Relaxed structures: Ta2WMo

In Ta2WMo, one Mo atom in 8 was replaced by Nb or Ag. All runs used one cell of 32 atoms, in which the atoms and the lattice relaxed.

Ta2WMo (F-43m), relaxed in r2SCAN:
{"group": "F-43m", "cell": {"a": 6.438}, "sites": [["Mo", "4c", 0.25, 0.25, 0.25], ["Ta", "4a", 0, 0, 0], ["Ta", "4d", 0.25, 0.25, 0.75], ["W", "4b", 0, 0, 0.5]]}

Ta2WMo (F-43m), relaxed in PBEsol:
{"group": "F-43m", "cell": {"a": 6.402}, "sites": [["Mo", "4c", 0.25, 0.25, 0.25], ["Ta", "4a", 0, 0, 0], ["Ta", "4d", 0.25, 0.25, 0.75], ["W", "4b", 0, 0, 0.5]]}

Ta2WMo (F-43m), relaxed in r2SCAN+SOC:
{"group": "F-43m", "cell": {"a": 6.439}, "sites": [["Mo", "4c", 0.25, 0.25, 0.25], ["Ta", "4a", 0, 0, 0], ["Ta", "4d", 0.25, 0.25, 0.75], ["W", "4b", 0, 0, 0.5]]}

Ta2WMo (F-43m), relaxed in HSE06:
{"group": "F-43m", "cell": {"a": 6.427}, "sites": [["Mo", "4c", 0.25, 0.25, 0.25], ["Ta", "4a", 0, 0, 0], ["Ta", "4d", 0.25, 0.25, 0.75], ["W", "4b", 0, 0, 0.5]]}

Ta2WMo (F-43m), relaxed in HISS:
{"group": "F-43m", "cell": {"a": 6.423}, "sites": [["Mo", "4c", 0.25, 0.25, 0.25], ["Ta", "4a", 0, 0, 0], ["Ta", "4d", 0.25, 0.25, 0.75], ["W", "4b", 0, 0, 0.5]]}

Nb substituting for Mo in Ta2WMo (F-43m), 1 in 8, relaxed in r2SCAN:
{"group": "F-43m", "cell": {"a": 12.9}, "sites": [["Mo", "4b", 0, 0, 0.5], ["Mo", "24g", 0.0001, 0.25, 0.75], ["Nb", "4a", 0, 0, 0], ["Ta", "4c", 0.25, 0.25, 0.25], ["Ta", "4d", 0.25, 0.25, 0.75], ["Ta", "16e", 0.1246, 0.1246, 0.6246], ["Ta", "16e", 0.1264, 0.1264, 0.1264], ["Ta", "24f", 0, 0, 0.2494], ["W", "16e", 0.1247, 0.1247, 0.3753], ["W", "16e", 0.1261, 0.1261, 0.8739]]}

Nb substituting for Mo in Ta2WMo (F-43m), 1 in 8, relaxed in PBEsol:
{"group": "F-43m", "cell": {"a": 12.826}, "sites": [["Mo", "4b", 0, 0, 0.5], ["Mo", "24g", 0.0001, 0.25, 0.75], ["Nb", "4a", 0, 0, 0], ["Ta", "4c", 0.25, 0.25, 0.25], ["Ta", "4d", 0.25, 0.25, 0.75], ["Ta", "16e", 0.1246, 0.1246, 0.6246], ["Ta", "16e", 0.1263, 0.1263, 0.1263], ["Ta", "24f", 0, 0, 0.2495], ["W", "16e", 0.1247, 0.1247, 0.3753], ["W", "16e", 0.126, 0.126, 0.874]]}

Nb substituting for Mo in Ta2WMo (F-43m), 1 in 8, relaxed in r2SCAN+SOC:
{"group": "F-43m", "cell": {"a": 12.9}, "sites": [["Mo", "4b", 0, 0, 0.5], ["Mo", "24g", 0.0001, 0.25, 0.75], ["Nb", "4a", 0, 0, 0], ["Ta", "4c", 0.25, 0.25, 0.25], ["Ta", "4d", 0.25, 0.25, 0.75], ["Ta", "16e", 0.1246, 0.1246, 0.6246], ["Ta", "16e", 0.1264, 0.1264, 0.1264], ["Ta", "24f", 0, 0, 0.2493], ["W", "16e", 0.1247, 0.1247, 0.3753], ["W", "16e", 0.1262, 0.1262, 0.8738]]}

Nb substituting for Mo in Ta2WMo (F-43m), 1 in 8, relaxed in HSE06:
{"group": "F-43m", "cell": {"a": 12.877}, "sites": [["Mo", "4b", 0, 0, 0.5], ["Mo", "24g", 0.0001, 0.25, 0.75], ["Nb", "4a", 0, 0, 0], ["Ta", "4c", 0.25, 0.25, 0.25], ["Ta", "4d", 0.25, 0.25, 0.75], ["Ta", "16e", 0.1245, 0.1245, 0.6245], ["Ta", "16e", 0.1266, 0.1266, 0.1266], ["Ta", "24f", 0, 0, 0.249], ["W", "16e", 0.1247, 0.1247, 0.3753], ["W", "16e", 0.1263, 0.1263, 0.8737]]}

Ag substituting for Mo in Ta2WMo (F-43m), 1 in 8, relaxed in r2SCAN:
{"group": "F-43m", "cell": {"a": 12.894}, "sites": [["Ag", "4a", 0, 0, 0], ["Mo", "4b", 0, 0, 0.5], ["Mo", "24g", 0.0003, 0.25, 0.25], ["Ta", "4c", 0.25, 0.25, 0.25], ["Ta", "4d", 0.25, 0.25, 0.75], ["Ta", "16e", 0.1249, 0.1249, 0.6249], ["Ta", "16e", 0.1259, 0.1259, 0.1259], ["Ta", "24f", 0, 0, 0.2491], ["W", "16e", 0.1253, 0.1253, 0.3747], ["W", "16e", 0.1274, 0.1274, 0.8726]]}

Ag substituting for Mo in Ta2WMo (F-43m), 1 in 8, relaxed in PBEsol:
{"group": "F-43m", "cell": {"a": 12.815}, "sites": [["Ag", "4a", 0, 0, 0], ["Mo", "4b", 0, 0, 0.5], ["Mo", "24g", 0.0002, 0.25, 0.25], ["Ta", "4c", 0.25, 0.25, 0.25], ["Ta", "4d", 0.25, 0.25, 0.75], ["Ta", "16e", 0.125, 0.125, 0.625], ["Ta", "16e", 0.1259, 0.1259, 0.1259], ["Ta", "24f", 0, 0, 0.2493], ["W", "16e", 0.1254, 0.1254, 0.3746], ["W", "16e", 0.1273, 0.1273, 0.8727]]}

Ag substituting for Mo in Ta2WMo (F-43m), 1 in 8, relaxed in r2SCAN+SOC:
{"group": "F-43m", "cell": {"a": 12.893}, "sites": [["Ag", "4a", 0, 0, 0], ["Mo", "4b", 0, 0, 0.5], ["Mo", "24g", 0.0003, 0.25, 0.25], ["Ta", "4c", 0.25, 0.25, 0.25], ["Ta", "4d", 0.25, 0.25, 0.75], ["Ta", "16e", 0.1249, 0.1249, 0.6249], ["Ta", "16e", 0.1259, 0.1259, 0.1259], ["Ta", "24f", 0, 0, 0.2491], ["W", "16e", 0.1254, 0.1254, 0.3746], ["W", "16e", 0.1275, 0.1275, 0.8725]]}

Ag substituting for Mo in Ta2WMo (F-43m), 1 in 8, relaxed in HSE06:
{"group": "F-43m", "cell": {"a": 12.878}, "sites": [["Ag", "4a", 0, 0, 0], ["Mo", "4b", 0, 0, 0.5], ["Mo", "24g", 0.0003, 0.25, 0.25], ["Ta", "4c", 0.25, 0.25, 0.25], ["Ta", "4d", 0.25, 0.25, 0.75], ["Ta", "16e", 0.1249, 0.1249, 0.6249], ["Ta", "16e", 0.1262, 0.1262, 0.1262], ["Ta", "24f", 0, 0, 0.2489], ["W", "16e", 0.1253, 0.1253, 0.3747], ["W", "16e", 0.1277, 0.1277, 0.8723]]}

Ag substituting for Mo in Ta2WMo (F-43m), 1 in 8, relaxed in HISS:
{"group": "F-43m", "cell": {"a": 12.862}, "sites": [["Ag", "4a", 0, 0, 0], ["Mo", "4b", 0, 0, 0.5], ["Mo", "24g", 0.0003, 0.25, 0.25], ["Ta", "4c", 0.25, 0.25, 0.25], ["Ta", "4d", 0.25, 0.25, 0.75], ["Ta", "16e", 0.1248, 0.1248, 0.6248], ["Ta", "16e", 0.1264, 0.1264, 0.1264], ["Ta", "24f", 0, 0, 0.2486], ["W", "16e", 0.1253, 0.1253, 0.3747], ["W", "16e", 0.1281, 0.1281, 0.8719]]}
